TaW5Cr (Fmm2)

TaW5Cr was modelled from TaW5Mo (Fmm2; itself made from W by substitution) by replacing Mo by Cr.

r2SCAN: meta-GGA DFT, gave the structure
HSE06: hybrid DFT, relaxed for itself
PBEsol: plane-wave DFT, relaxed for itself
MACE-MPA-0: machine-learned potential, relaxed for itself

Computing times, on virtual CPUs of a shared AMD EPYC server
Method | k-points | One run
r2SCAN | 15×15×15 | 5.4 min on 2 CPUs
PBEsol | 15×15×15 | 3 min on 2 CPUs
r2SCAN+rVV10 | 15×15×15 | 2.3 min on 2 CPUs
HSE06 | 12×12×12 | 88 s on 16 CPUs
MACE-MPA-0 | n/a | under 1 s on 1 CPU
One run is the wall time to compute the 7-atom cell from scratch, at fixed geometry with those k-points, plus any analysis of its bands, orbitals and charges, which differs between methods.

The properties listed below are for a state with no moment on Cr. HSE06 tends to make a metal's bands too wide and its moments too large, so a GGA is often nearer to measurement. The density of states is a broadened average over interpolated bands, and can be 20% or more from the value at the Fermi level itself.

Property | r2SCAN | HSE06 | PBEsol | MACE-MPA-0
Formation energy (eV/atom) | 0.057 | 0.171 | 0.018 | 0.008
Volume per atom (Å³) | 15.58 | 15.50 | 15.35 | 15.82
Bulk modulus (GPa) | n/a | n/a | 295 | 338
Density of states at E_F (states/eV per atom) | 0.44 | 0.35 | 0.50 | n/a
Shear modulus (GPa) | n/a | n/a | 134 | 132
Debye temperature from elasticity (K) | n/a | n/a | 368 | 368
Highest phonon at Γ (cm⁻¹) | n/a | n/a | 296 | 266

It has no band gap in r2SCAN, and the states at the Fermi level are mainly W d and Cr d. It has none in HSE06 either.

At 0 K, PBEsol finds no imaginary vibration at the zone centre. In r2SCAN it is unstable against its elements.

The crystal is orthorhombic (Fmm2). Its primitive cell in extended XYZ format, in Å:
7
Lattice="-2.7376 0.0002 0 -0.921 2.578 0 0.9083 1.2889 -15.4542" pbc="T T T"
Cr -0.921 2.578 -4.405
Ta -1.829 1.289 -11.011
W -0.921 2.578 -0.122
W -0.921 2.578 -13.342
W -0.921 2.578 -8.679
W -1.829 1.289 -6.441
W -1.829 1.289 -2.363